Relaxed structures from a DFT study of Ca on Ge's site in Ge (Fd-3m)

They can include metastable forms and reference structures, such as a clean host or a free molecule. Learned potentials proposed many of the starting structures, and made any amorphous part.

A periodic cell (CaGe53), relaxed in r2SCAN with forces of up to 0.14 eV/Å left:
54
Lattice="8.5147 -8.5147 0 8.5147 0 8.5147 0 -8.5147 8.5147" pbc="T T T"
Ca 9.445 -8.005 1.939
Ge 7.51 -6.084 2
Ge 4.77 -3.346 2.3
Ge 2.871 -1.448 2.563
Ge 6.348 -7.728 3.456
Ge 9.261 -10.804 3.573
Ge 3.488 -5.004 3.61
Ge 7.846 -9.168 4.822
Ge 10.589 -6.43 4.819
Ge 4.947 -6.4 4.987
Ge 7.817 -3.524 4.993
Ge 2.08 -3.67 5.124
Ge 5.095 -0.659 5.137
Ge 6.411 -10.613 6.232
Ge 9.229 -7.808 6.337
Ge 12.08 -10.662 6.393
Ge 3.453 -7.747 6.394
Ge 6.366 -4.949 6.372
Ge 9.184 -13.602 6.526
Ge 5.028 -9.15 7.643
Ge 10.569 -3.607 7.635
Ge 7.764 -12.004 7.744
Ge 7.803 -6.384 7.746
Ge 13.426 -6.334 7.746
Ge 10.642 -9.221 7.765
Ge 4.963 -3.552 7.837
Ge 1.875 -6.667 8
Ge 8.089 -0.466 8.008
Ge 3.527 -10.623 8.873
Ge 11.978 -13.56 9.087
Ge 6.141 -13.23 9.145
Ge 14.977 -10.564 9.083
Ge 9.208 -10.629 9.195
Ge 6.396 -7.809 9.189
Ge 12.053 -7.784 9.191
Ge 9.23 -4.973 9.185
Ge 7.789 -3.536 10.549
Ge 10.65 -12.079 10.555
Ge 7.81 -9.208 10.627
Ge 13.504 -9.224 10.551
Ge 4.957 -6.368 10.551
Ge 10.63 -6.387 10.621
Ge 14.911 -13.488 12.001
Ge 9.155 -13.44 11.973
Ge 12.051 -10.621 11.961
Ge 12.236 -16.364 12.092
Ge 6.427 -10.578 12.131
Ge 9.219 -7.793 12.072
Ge 13.47 -12.045 13.359
Ge 10.661 -9.232 13.441
Ge 7.787 -6.366 13.473
Ge 12.035 -13.505 14.737
Ge 9.174 -10.544 14.903
Ge 15.03 -16.274 15.051

A periodic cell (CaGe53, charge -1, net moment 1 μB), relaxed in r2SCAN with forces of up to 0.16 eV/Å left:
54
Lattice="8.5147 -8.5147 0 8.5147 0 8.5147 0 -8.5147 8.5147" pbc="T T T"
Ca 9.66 -8.263 1.694
Ge 7.713 -6.27 1.987
Ge 4.874 -3.453 2.126
Ge 2.977 -1.552 2.939
Ge 6.36 -7.729 3.469
Ge 9.168 -10.727 3.606
Ge 3.515 -4.964 3.552
Ge 7.766 -9.163 4.901
Ge 10.583 -6.339 4.906
Ge 4.934 -6.383 4.951
Ge 7.796 -3.509 4.951
Ge 2.067 -3.636 5.057
Ge 5.048 -0.645 5.055
Ge 6.362 -10.614 6.315
Ge 12.065 -10.646 6.368
Ge 9.207 -7.786 6.355
Ge 3.466 -7.736 6.366
Ge 6.358 -4.939 6.352
Ge 9.208 -13.572 6.477
Ge 7.77 -12.038 7.747
Ge 4.943 -9.166 7.704
Ge 13.465 -6.342 7.747
Ge 10.585 -3.527 7.698
Ge 10.634 -9.209 7.764
Ge 7.781 -6.362 7.767
Ge 4.952 -3.537 7.811
Ge 1.891 -6.626 7.941
Ge 8.041 -0.486 7.924
Ge 11.976 -13.536 9.08
Ge 3.473 -10.575 9.071
Ge 14.96 -10.559 9.073
Ge 6.292 -13.382 9.178
Ge 9.205 -10.634 9.184
Ge 6.362 -7.798 9.19
Ge 12.062 -7.779 9.18
Ge 9.221 -4.944 9.187
Ge 10.645 -12.075 10.563
Ge 7.794 -9.208 10.608
Ge 13.508 -9.215 10.558
Ge 10.632 -6.374 10.605
Ge 4.931 -6.348 10.566
Ge 7.771 -3.51 10.562
Ge 14.896 -13.472 12.01
Ge 9.163 -13.441 11.992
Ge 12.049 -10.614 11.963
Ge 9.211 -7.787 12.044
Ge 12.141 -16.26 12.12
Ge 6.381 -10.603 12.066
Ge 13.46 -12.031 13.388
Ge 10.649 -9.221 13.43
Ge 7.785 -6.361 13.46
Ge 12.041 -13.452 14.824
Ge 9.165 -10.564 14.872
Ge 14.992 -16.299 14.987

A periodic cell (CaGe53, charge -2), relaxed in r2SCAN:
54
Lattice="8.5147 -8.5147 0 8.5147 0 8.5147 0 -8.5147 8.5147" pbc="T T T"
Ca 9.794 -8.487 1.482
Ge 7.89 -6.466 1.976
Ge 4.951 -3.565 2.073
Ge 3.014 -1.622 3.073
Ge 6.36 -7.703 3.5
Ge 9.126 -10.676 3.618
Ge 3.51 -4.949 3.562
Ge 7.715 -9.168 4.939
Ge 10.547 -6.314 4.945
Ge 7.767 -3.515 4.946
Ge 4.902 -6.399 4.959
Ge 2.042 -3.61 5.046
Ge 4.968 -0.653 5.022
Ge 6.338 -10.629 6.368
Ge 12.031 -10.645 6.406
Ge 9.178 -7.788 6.383
Ge 3.447 -7.733 6.399
Ge 6.322 -4.939 6.365
Ge 9.187 -13.555 6.465
Ge 4.906 -9.187 7.745
Ge 10.572 -3.522 7.734
Ge 7.75 -12.071 7.783
Ge 10.606 -9.209 7.803
Ge 7.748 -6.362 7.791
Ge 13.467 -6.358 7.778
Ge 4.928 -3.544 7.836
Ge 1.861 -6.596 7.933
Ge 7.97 -0.5 7.875
Ge 11.942 -13.527 9.109
Ge 14.924 -10.554 9.1
Ge 6.395 -13.52 9.248
Ge 3.508 -10.648 9.156
Ge 9.177 -10.645 9.215
Ge 6.327 -7.798 9.219
Ge 12.046 -7.783 9.214
Ge 9.191 -4.942 9.216
Ge 10.606 -12.086 10.607
Ge 7.76 -9.217 10.632
Ge 13.497 -9.206 10.604
Ge 4.885 -6.352 10.596
Ge 10.614 -6.37 10.63
Ge 7.742 -3.5 10.592
Ge 9.103 -13.461 12.02
Ge 14.856 -13.466 12.03
Ge 12.019 -10.612 11.992
Ge 12.027 -16.245 12.115
Ge 6.326 -10.627 12.068
Ge 9.187 -7.793 12.063
Ge 13.428 -12.032 13.427
Ge 10.622 -9.224 13.464
Ge 7.752 -6.363 13.465
Ge 12.021 -13.461 14.875
Ge 9.126 -10.589 14.886
Ge 14.923 -16.318 14.957

A periodic cell (CaGe127, charge -2), relaxed in r2SCAN:
128
Lattice="11.353 -11.353 0 11.353 0 11.353 0 -11.353 11.353" pbc="T T T"
Ca 12.653 -11.303 1.434
Ge 10.741 -9.297 2.012
Ge 7.833 -6.418 2.131
Ge 4.995 -3.583 2.077
Ge 3.033 -1.615 3.044
Ge 9.229 -10.551 3.518
Ge 11.996 -13.52 3.605
Ge 6.379 -7.803 3.558
Ge 3.541 -4.955 3.555
Ge 10.595 -12.018 4.954
Ge 7.785 -9.229 4.976
Ge 13.433 -9.172 4.956
Ge 4.952 -6.386 4.965
Ge 10.639 -6.362 4.978
Ge 2.075 -3.603 5.03
Ge 7.797 -3.535 4.961
Ge 5.001 -0.658 5.017
Ge 9.226 -13.48 6.38
Ge 14.898 -13.485 6.389
Ge 6.382 -10.647 6.391
Ge 12.063 -10.645 6.384
Ge 3.545 -7.811 6.396
Ge 9.212 -7.797 6.387
Ge 6.38 -4.965 6.39
Ge 12.056 -16.383 6.458
Ge 10.637 -14.909 7.805
Ge 7.802 -12.074 7.801
Ge 13.484 -12.064 7.806
Ge 4.959 -9.244 7.8
Ge 10.64 -9.223 7.798
Ge 16.326 -9.218 7.804
Ge 7.798 -6.387 7.816
Ge 13.487 -6.386 7.798
Ge 4.96 -3.549 7.816
Ge 10.651 -3.549 7.79
Ge 7.845 -0.706 7.848
Ge 2.116 -6.444 7.859
Ge 9.222 -16.323 9.228
Ge 14.897 -16.332 9.235
Ge 6.378 -13.481 9.225
Ge 12.059 -13.483 9.225
Ge 17.743 -13.486 9.234
Ge 3.503 -10.579 9.237
Ge 9.215 -10.642 9.224
Ge 14.902 -10.641 9.225
Ge 6.363 -7.804 9.226
Ge 12.059 -7.802 9.224
Ge 9.216 -4.952 9.224
Ge 12.08 -19.217 9.28
Ge 10.635 -17.76 10.642
Ge 7.797 -14.912 10.638
Ge 13.471 -14.908 10.646
Ge 10.634 -12.065 10.64
Ge 16.326 -12.054 10.646
Ge 4.949 -12.035 10.598
Ge 7.788 -9.226 10.642
Ge 13.483 -9.219 10.641
Ge 19.178 -9.219 10.64
Ge 10.64 -6.376 10.639
Ge 16.328 -6.384 10.635
Ge 13.448 -3.542 10.59
Ge 4.951 -6.395 10.666
Ge 7.807 -3.542 10.663
Ge 10.793 -0.552 10.711
Ge 1.95 -9.392 10.753
Ge 14.833 -19.203 11.978
Ge 3.557 -13.504 11.995
Ge 20.619 -13.422 11.97
Ge 9.256 -19.191 12.1
Ge 6.43 -16.373 12.065
Ge 12.061 -16.342 12.069
Ge 17.738 -16.326 12.056
Ge 9.213 -13.487 12.063
Ge 14.9 -13.482 12.058
Ge 6.367 -10.65 12.066
Ge 12.055 -10.64 12.062
Ge 17.763 -10.646 12.068
Ge 9.216 -7.802 12.059
Ge 14.904 -7.799 12.065
Ge 12.066 -4.958 12.063
Ge 4.941 -9.194 13.445
Ge 10.613 -3.526 13.442
Ge 13.479 -17.779 13.474
Ge 10.641 -14.907 13.471
Ge 16.325 -14.902 13.474
Ge 7.793 -12.069 13.48
Ge 13.48 -12.06 13.475
Ge 19.208 -12.058 13.471
Ge 10.635 -9.221 13.482
Ge 16.328 -9.226 13.47
Ge 7.801 -6.386 13.489
Ge 13.484 -6.381 13.481
Ge 14.916 -21.928 14.944
Ge 17.729 -19.167 14.897
Ge 11.975 -19.148 14.881
Ge 9.216 -16.313 14.909
Ge 14.887 -16.328 14.876
Ge 20.584 -16.314 14.894
Ge 6.363 -13.479 14.905
Ge 12.053 -13.481 14.898
Ge 17.755 -13.465 14.875
Ge 9.213 -10.648 14.902
Ge 14.901 -10.637 14.899
Ge 12.063 -7.802 14.903
Ge 16.312 -17.736 16.305
Ge 13.482 -14.905 16.307
Ge 19.157 -14.894 16.303
Ge 10.643 -12.056 16.322
Ge 16.327 -12.065 16.306
Ge 7.795 -9.229 16.322
Ge 13.473 -9.23 16.325
Ge 10.643 -6.382 16.32
Ge 14.896 -19.159 17.733
Ge 20.578 -19.164 17.73
Ge 12.062 -16.318 17.741
Ge 17.736 -16.317 17.727
Ge 9.221 -13.482 17.743
Ge 14.893 -13.474 17.727
Ge 17.785 -21.997 17.804
Ge 12.063 -10.65 17.76
Ge 19.157 -17.737 19.144
Ge 16.315 -14.897 19.143
Ge 13.491 -12.073 19.173
Ge 10.636 -9.221 19.168
Ge 20.617 -22.02 20.615
Ge 17.742 -19.157 20.578
Ge 14.897 -16.319 20.571
Ge 11.995 -13.455 20.573

A periodic cell (CaGe127), relaxed in r2SCAN:
128
Lattice="11.353 -11.353 0 11.353 0 11.353 0 -11.353 11.353" pbc="T T T"
Ca 12.311 -10.887 1.789
Ge 10.386 -8.966 2.143
Ge 7.761 -6.343 2.154
Ge 4.916 -3.497 2.152
Ge 2.837 -1.42 2.674
Ge 9.187 -10.603 3.52
Ge 12.06 -13.6 3.605
Ge 6.383 -7.818 3.555
Ge 3.532 -4.984 3.562
Ge 10.653 -12.025 4.933
Ge 13.445 -9.238 4.928
Ge 7.784 -9.228 5.003
Ge 4.968 -6.391 4.971
Ge 10.645 -6.366 5.005
Ge 7.809 -3.55 4.968
Ge 2.116 -3.642 5.064
Ge 5.064 -0.698 5.069
Ge 9.238 -13.482 6.349
Ge 14.913 -13.495 6.392
Ge 6.37 -10.651 6.407
Ge 12.07 -10.65 6.393
Ge 3.549 -7.809 6.395
Ge 9.226 -7.809 6.396
Ge 6.389 -4.971 6.392
Ge 12.052 -16.39 6.473
Ge 10.641 -14.891 7.802
Ge 7.827 -12.065 7.782
Ge 13.492 -12.073 7.807
Ge 4.95 -9.231 7.819
Ge 10.647 -9.229 7.809
Ge 16.312 -9.219 7.802
Ge 7.804 -6.387 7.816
Ge 13.482 -6.41 7.78
Ge 4.971 -3.553 7.82
Ge 10.645 -3.528 7.818
Ge 2.129 -6.448 7.871
Ge 7.869 -0.711 7.873
Ge 9.219 -16.307 9.215
Ge 14.914 -16.34 9.238
Ge 6.407 -13.486 9.201
Ge 12.068 -13.486 9.232
Ge 17.758 -13.497 9.237
Ge 9.23 -10.653 9.228
Ge 14.907 -10.649 9.229
Ge 6.379 -7.808 9.228
Ge 12.07 -7.811 9.227
Ge 9.225 -4.961 9.228
Ge 12.111 -19.245 9.308
Ge 3.493 -10.582 9.259
Ge 10.669 -17.719 10.604
Ge 7.8 -14.903 10.648
Ge 13.491 -14.91 10.641
Ge 10.65 -12.067 10.648
Ge 16.33 -12.071 10.64
Ge 5.009 -12.007 10.569
Ge 7.809 -9.226 10.635
Ge 13.485 -9.234 10.645
Ge 19.139 -9.248 10.605
Ge 10.645 -6.388 10.636
Ge 16.321 -6.381 10.649
Ge 13.428 -3.587 10.567
Ge 4.973 -6.396 10.668
Ge 7.812 -3.556 10.668
Ge 1.964 -9.424 10.824
Ge 10.841 -0.548 10.827
Ge 3.56 -13.493 11.863
Ge 14.857 -19.21 11.978
Ge 9.106 -19.039 11.952
Ge 20.627 -13.44 11.978
Ge 6.361 -16.295 12.076
Ge 12.069 -16.323 12.069
Ge 17.748 -16.331 12.068
Ge 9.227 -13.489 12.067
Ge 14.909 -13.489 12.063
Ge 6.4 -10.645 12.067
Ge 12.068 -10.65 12.075
Ge 17.743 -10.649 12.069
Ge 9.227 -7.808 12.061
Ge 14.905 -7.811 12.064
Ge 12.066 -4.979 12.066
Ge 13.509 -17.756 13.448
Ge 19.176 -12.087 13.449
Ge 4.974 -9.199 13.441
Ge 10.618 -3.554 13.442
Ge 10.653 -14.9 13.482
Ge 16.331 -14.906 13.478
Ge 7.82 -12.061 13.482
Ge 13.491 -12.072 13.484
Ge 10.645 -9.225 13.481
Ge 16.318 -9.233 13.481
Ge 7.812 -6.394 13.488
Ge 13.481 -6.401 13.481
Ge 17.747 -19.171 14.91
Ge 12.026 -19.12 14.873
Ge 9.238 -16.32 14.906
Ge 14.9 -16.325 14.889
Ge 20.59 -16.328 14.909
Ge 6.402 -13.466 14.916
Ge 12.068 -13.484 14.913
Ge 17.747 -13.476 14.892
Ge 9.234 -10.645 14.911
Ge 14.903 -10.648 14.911
Ge 12.065 -7.814 14.912
Ge 15.025 -22.001 14.957
Ge 16.325 -17.736 16.303
Ge 13.493 -14.906 16.319
Ge 19.156 -14.906 16.302
Ge 10.652 -12.061 16.33
Ge 16.324 -12.071 16.321
Ge 7.817 -9.231 16.334
Ge 13.482 -9.232 16.33
Ge 10.65 -6.397 16.333
Ge 14.9 -19.174 17.699
Ge 17.744 -16.324 17.738
Ge 9.226 -13.483 17.744
Ge 14.897 -13.477 17.746
Ge 17.811 -21.985 17.829
Ge 20.591 -19.172 17.757
Ge 12.07 -16.304 17.76
Ge 12.068 -10.648 17.765
Ge 16.32 -14.904 19.148
Ge 19.162 -17.742 19.151
Ge 13.488 -12.068 19.185
Ge 10.65 -9.231 19.195
Ge 17.727 -19.151 20.569
Ge 14.902 -16.346 20.553
Ge 12.001 -13.427 20.61
Ge 20.665 -22.045 20.662

A periodic cell (CaGe127, charge -2), relaxed in r2SCAN:
128
Lattice="11.353 -11.353 0 11.353 0 11.353 0 -11.353 11.353" pbc="T T T"
Ca 12.65 -11.276 1.383
Ge 10.727 -9.308 2.026
Ge 7.831 -6.42 2.124
Ge 4.997 -3.583 2.076
Ge 3.009 -1.592 3.012
Ge 9.224 -10.565 3.514
Ge 3.54 -4.953 3.544
Ge 11.992 -13.524 3.591
Ge 6.385 -7.804 3.552
Ge 10.596 -12.031 4.958
Ge 7.792 -9.234 4.976
Ge 13.445 -9.179 4.958
Ge 4.956 -6.382 4.963
Ge 10.645 -6.377 4.973
Ge 2.073 -3.6 5.02
Ge 7.795 -3.544 4.962
Ge 5.005 -0.657 5.011
Ge 12.051 -16.381 6.446
Ge 9.22 -13.48 6.383
Ge 14.893 -13.478 6.371
Ge 6.381 -10.642 6.389
Ge 12.058 -10.643 6.374
Ge 3.545 -7.803 6.39
Ge 9.213 -7.799 6.379
Ge 6.376 -4.964 6.387
Ge 10.635 -14.91 7.81
Ge 7.802 -12.07 7.807
Ge 13.478 -12.064 7.802
Ge 4.967 -9.233 7.799
Ge 10.638 -9.223 7.798
Ge 16.325 -9.219 7.807
Ge 7.801 -6.387 7.81
Ge 13.484 -6.384 7.804
Ge 10.647 -3.552 7.793
Ge 4.953 -3.541 7.804
Ge 7.84 -0.703 7.846
Ge 2.114 -6.435 7.854
Ge 9.229 -16.331 9.23
Ge 14.898 -16.326 9.223
Ge 6.382 -13.482 9.226
Ge 12.059 -13.484 9.222
Ge 17.737 -13.484 9.222
Ge 3.509 -10.567 9.231
Ge 9.219 -10.641 9.221
Ge 14.902 -10.643 9.219
Ge 6.374 -7.801 9.22
Ge 12.058 -7.804 9.221
Ge 9.215 -4.956 9.218
Ge 12.098 -19.22 9.286
Ge 10.644 -17.766 10.649
Ge 7.805 -14.915 10.64
Ge 13.476 -14.909 10.646
Ge 10.638 -12.066 10.643
Ge 16.326 -12.058 10.647
Ge 4.953 -12.032 10.599
Ge 7.797 -9.223 10.643
Ge 13.484 -9.224 10.643
Ge 19.181 -9.225 10.646
Ge 10.64 -6.378 10.64
Ge 16.328 -6.387 10.638
Ge 13.445 -3.536 10.597
Ge 4.967 -6.38 10.653
Ge 7.793 -3.551 10.652
Ge 10.751 -0.6 10.741
Ge 2.015 -9.35 10.765
Ge 14.861 -19.169 11.984
Ge 3.567 -13.505 11.99
Ge 20.584 -13.443 11.982
Ge 9.257 -19.194 12.099
Ge 6.428 -16.366 12.06
Ge 12.062 -16.337 12.064
Ge 17.739 -16.325 12.058
Ge 9.214 -13.485 12.062
Ge 14.901 -13.484 12.057
Ge 6.37 -10.64 12.059
Ge 12.058 -10.643 12.061
Ge 17.757 -10.645 12.063
Ge 9.219 -7.801 12.057
Ge 14.903 -7.801 12.06
Ge 12.058 -4.954 12.059
Ge 10.597 -3.535 13.45
Ge 13.48 -17.771 13.481
Ge 10.64 -14.909 13.477
Ge 16.323 -14.905 13.482
Ge 7.792 -12.065 13.481
Ge 13.481 -12.066 13.484
Ge 19.188 -12.064 13.482
Ge 4.952 -9.181 13.451
Ge 10.635 -9.224 13.484
Ge 16.327 -9.226 13.477
Ge 7.803 -6.388 13.491
Ge 13.479 -6.382 13.48
Ge 14.929 -21.926 14.934
Ge 11.982 -19.158 14.867
Ge 17.735 -19.163 14.898
Ge 9.216 -16.322 14.901
Ge 14.886 -16.325 14.886
Ge 20.578 -16.32 14.896
Ge 6.364 -13.479 14.898
Ge 12.053 -13.484 14.9
Ge 17.742 -13.47 14.886
Ge 9.213 -10.646 14.9
Ge 14.9 -10.637 14.899
Ge 12.058 -7.801 14.899
Ge 16.315 -17.736 16.313
Ge 13.482 -14.904 16.32
Ge 19.154 -14.899 16.313
Ge 10.639 -12.06 16.326
Ge 16.32 -12.065 16.321
Ge 7.806 -9.222 16.333
Ge 13.474 -9.225 16.325
Ge 10.636 -6.393 16.331
Ge 14.895 -19.155 17.735
Ge 20.586 -19.171 17.748
Ge 12.055 -16.32 17.737
Ge 17.738 -16.321 17.735
Ge 9.215 -13.484 17.741
Ge 14.886 -13.47 17.741
Ge 17.788 -21.991 17.792
Ge 12.063 -10.648 17.751
Ge 19.159 -17.744 19.157
Ge 16.316 -14.898 19.153
Ge 13.482 -12.062 19.186
Ge 10.648 -9.232 19.186
Ge 20.622 -22.033 20.626
Ge 17.744 -19.164 20.581
Ge 14.897 -16.317 20.575
Ge 11.983 -13.448 20.575

A periodic cell (CaGe127), relaxed in r2SCAN:
128
Lattice="11.353 -11.353 0 11.353 0 11.353 0 -11.353 11.353" pbc="T T T"
Ca 12.34 -10.919 1.71
Ge 4.937 -3.517 2.132
Ge 10.404 -8.985 2.163
Ge 7.756 -6.337 2.153
Ge 2.86 -1.44 2.718
Ge 9.193 -10.618 3.526
Ge 12.056 -13.594 3.604
Ge 6.381 -7.811 3.554
Ge 3.539 -4.972 3.555
Ge 10.653 -12.034 4.947
Ge 13.453 -9.233 4.947
Ge 7.787 -9.22 4.999
Ge 4.963 -6.387 4.978
Ge 10.639 -6.368 4.998
Ge 7.806 -3.545 4.978
Ge 2.116 -3.631 5.058
Ge 5.05 -0.698 5.057
Ge 9.233 -13.487 6.35
Ge 14.91 -13.492 6.391
Ge 6.37 -10.651 6.401
Ge 12.072 -10.652 6.395
Ge 3.544 -7.807 6.398
Ge 9.228 -7.809 6.394
Ge 6.392 -4.973 6.393
Ge 12.052 -16.388 6.465
Ge 10.639 -14.895 7.804
Ge 7.826 -12.067 7.785
Ge 13.491 -12.074 7.815
Ge 4.954 -9.227 7.818
Ge 10.648 -9.229 7.81
Ge 16.315 -9.221 7.803
Ge 7.808 -6.389 7.821
Ge 13.487 -6.406 7.783
Ge 4.971 -3.553 7.819
Ge 10.647 -3.534 7.819
Ge 2.125 -6.439 7.873
Ge 7.86 -0.706 7.872
Ge 9.216 -16.311 9.213
Ge 14.913 -16.337 9.235
Ge 6.403 -13.485 9.197
Ge 12.065 -13.49 9.228
Ge 17.756 -13.494 9.233
Ge 9.23 -10.652 9.221
Ge 14.908 -10.646 9.226
Ge 6.383 -7.812 9.226
Ge 12.073 -7.81 9.22
Ge 9.232 -4.964 9.226
Ge 12.11 -19.241 9.301
Ge 3.491 -10.577 9.253
Ge 10.661 -17.726 10.61
Ge 7.8 -14.899 10.644
Ge 13.489 -14.91 10.646
Ge 10.649 -12.066 10.648
Ge 16.33 -12.069 10.644
Ge 4.994 -12.016 10.571
Ge 7.81 -9.232 10.642
Ge 13.484 -9.231 10.647
Ge 19.146 -9.241 10.611
Ge 10.65 -6.393 10.641
Ge 16.315 -6.383 10.645
Ge 13.436 -3.574 10.573
Ge 4.982 -6.39 10.662
Ge 7.809 -3.562 10.661
Ge 1.999 -9.376 10.82
Ge 10.795 -0.58 10.821
Ge 3.57 -13.502 11.888
Ge 14.874 -19.187 11.991
Ge 9.116 -19.049 11.981
Ge 20.606 -13.456 11.991
Ge 6.368 -16.304 12.059
Ge 12.062 -16.326 12.061
Ge 17.75 -16.33 12.066
Ge 9.227 -13.488 12.061
Ge 14.907 -13.486 12.059
Ge 6.394 -10.651 12.06
Ge 12.068 -10.649 12.071
Ge 17.744 -10.642 12.061
Ge 9.23 -7.812 12.057
Ge 14.904 -7.809 12.063
Ge 12.07 -4.976 12.06
Ge 4.976 -9.199 13.448
Ge 10.618 -3.557 13.448
Ge 13.504 -17.75 13.458
Ge 10.653 -14.9 13.484
Ge 16.327 -14.908 13.479
Ge 7.815 -12.064 13.485
Ge 13.49 -12.071 13.489
Ge 19.168 -12.085 13.457
Ge 10.645 -9.227 13.487
Ge 16.319 -9.232 13.484
Ge 7.816 -6.397 13.488
Ge 13.482 -6.396 13.486
Ge 17.753 -19.173 14.901
Ge 12.036 -19.126 14.879
Ge 9.231 -16.314 14.906
Ge 14.895 -16.319 14.891
Ge 20.591 -16.332 14.902
Ge 6.392 -13.473 14.908
Ge 12.067 -13.483 14.91
Ge 17.738 -13.476 14.89
Ge 9.23 -10.647 14.909
Ge 14.902 -10.646 14.909
Ge 12.065 -7.812 14.909
Ge 15.013 -21.989 14.958
Ge 16.328 -17.739 16.299
Ge 13.491 -14.901 16.329
Ge 19.157 -14.907 16.3
Ge 10.65 -12.063 16.333
Ge 16.319 -12.071 16.328
Ge 7.818 -9.229 16.339
Ge 13.483 -9.23 16.332
Ge 10.648 -6.399 16.339
Ge 14.908 -19.167 17.703
Ge 17.744 -16.325 17.729
Ge 9.226 -13.479 17.749
Ge 17.807 -21.987 17.817
Ge 20.595 -19.176 17.756
Ge 12.069 -16.303 17.754
Ge 14.89 -13.471 17.754
Ge 12.065 -10.645 17.755
Ge 16.322 -14.904 19.146
Ge 19.161 -17.743 19.15
Ge 13.477 -12.058 19.192
Ge 10.654 -9.235 19.199
Ge 17.729 -19.15 20.567
Ge 14.903 -16.337 20.551
Ge 11.998 -13.425 20.608
Ge 20.66 -22.043 20.655

A periodic cell (CaGe53), relaxed in r2SCAN with forces of up to 0.17 eV/Å left:
54
Lattice="8.5147 -8.5147 0 8.5147 0 8.5147 0 -8.5147 8.5147" pbc="T T T"
Ca 0.368 -0.426 0.34
Ge 7.933 -6.543 1.935
Ge 4.991 -3.52 2.169
Ge 2.348 -0.642 2.374
Ge 6.429 -7.71 3.51
Ge 9.261 -10.587 3.586
Ge 3.551 -4.941 3.565
Ge 7.848 -3.678 4.873
Ge 7.802 -9.156 4.96
Ge 4.95 -6.396 4.978
Ge 10.673 -6.327 5.002
Ge 2.127 -3.551 5
Ge 5.106 -0.729 5.141
Ge 6.407 -10.572 6.4
Ge 12.04 -10.645 6.431
Ge 9.236 -7.762 6.395
Ge 3.489 -7.704 6.443
Ge 6.36 -4.949 6.385
Ge 9.276 -13.474 6.46
Ge 6.955 -1.514 6.965
Ge 7.81 -12.028 7.802
Ge 10.632 -9.194 7.823
Ge 4.967 -9.144 7.791
Ge 7.799 -6.352 7.806
Ge 13.484 -6.274 7.87
Ge 4.844 -3.657 7.862
Ge 10.653 -3.485 7.854
Ge 1.859 -6.581 7.985
Ge 11.919 -13.606 9.205
Ge 9.231 -10.632 9.243
Ge 12.07 -7.771 9.227
Ge 9.227 -4.943 9.233
Ge 6.447 -13.44 9.274
Ge 14.771 -10.711 9.256
Ge 3.583 -10.558 9.25
Ge 6.39 -7.763 9.253
Ge 10.648 -12.078 10.646
Ge 7.817 -9.2 10.651
Ge 13.483 -9.183 10.667
Ge 10.649 -6.362 10.656
Ge 4.968 -6.333 10.658
Ge 7.835 -3.501 10.657
Ge 9.228 -13.61 11.949
Ge 12.055 -10.624 12.047
Ge 14.913 -13.418 12.074
Ge 6.43 -10.639 12.083
Ge 9.225 -7.777 12.082
Ge 12.201 -16.238 12.212
Ge 13.502 -11.985 13.49
Ge 10.679 -9.184 13.485
Ge 7.845 -6.302 13.487
Ge 9.253 -10.727 14.761
Ge 12.085 -13.391 14.923
Ge 14.985 -16.142 15.008

A periodic cell (CaGe53), relaxed in r2SCAN with forces of up to 0.18 eV/Å left:
54
Lattice="8.5147 -8.5147 0 8.5147 0 8.5147 0 -8.5147 8.5147" pbc="T T T"
Ca 8.242 -8.796 1.756
Ge 7.765 -6.115 2.168
Ge 4.962 -3.547 2.169
Ge 2.413 -0.779 2.195
Ge 9.379 -10.715 3.619
Ge 6.326 -7.636 3.601
Ge 3.526 -4.99 3.564
Ge 7.84 -9.184 4.927
Ge 10.672 -6.358 4.939
Ge 7.784 -3.534 4.986
Ge 4.981 -0.73 4.991
Ge 4.833 -6.403 5.098
Ge 2.119 -3.692 5.111
Ge 6.422 -10.606 6.336
Ge 12.069 -10.677 6.4
Ge 9.252 -7.773 6.363
Ge 6.351 -4.962 6.392
Ge 9.238 -13.65 6.535
Ge 3.379 -7.777 6.526
Ge 7.972 -0.543 7.633
Ge 4.987 -9.186 7.747
Ge 13.513 -6.381 7.748
Ge 10.643 -3.517 7.745
Ge 7.837 -12.04 7.755
Ge 10.659 -9.211 7.785
Ge 7.813 -6.368 7.786
Ge 4.875 -3.645 7.86
Ge 1.701 -6.815 8.202
Ge 14.918 -10.621 8.959
Ge 11.902 -13.635 9.135
Ge 3.625 -10.669 9.141
Ge 6.357 -13.403 9.151
Ge 9.247 -10.637 9.211
Ge 6.387 -7.78 9.211
Ge 12.095 -7.782 9.189
Ge 9.246 -4.935 9.19
Ge 10.707 -12.052 10.6
Ge 7.821 -9.205 10.614
Ge 13.56 -9.189 10.577
Ge 10.648 -6.382 10.609
Ge 4.975 -6.316 10.597
Ge 7.838 -3.469 10.574
Ge 14.942 -13.417 11.995
Ge 6.405 -10.621 12.045
Ge 12.124 -10.599 11.992
Ge 9.238 -7.793 12.048
Ge 12.166 -16.282 12.08
Ge 9.26 -13.383 12.081
Ge 13.518 -12.021 13.43
Ge 10.706 -9.204 13.437
Ge 7.823 -6.326 13.436
Ge 14.922 -16.311 14.805
Ge 9.232 -10.622 14.8
Ge 12.098 -13.444 14.862
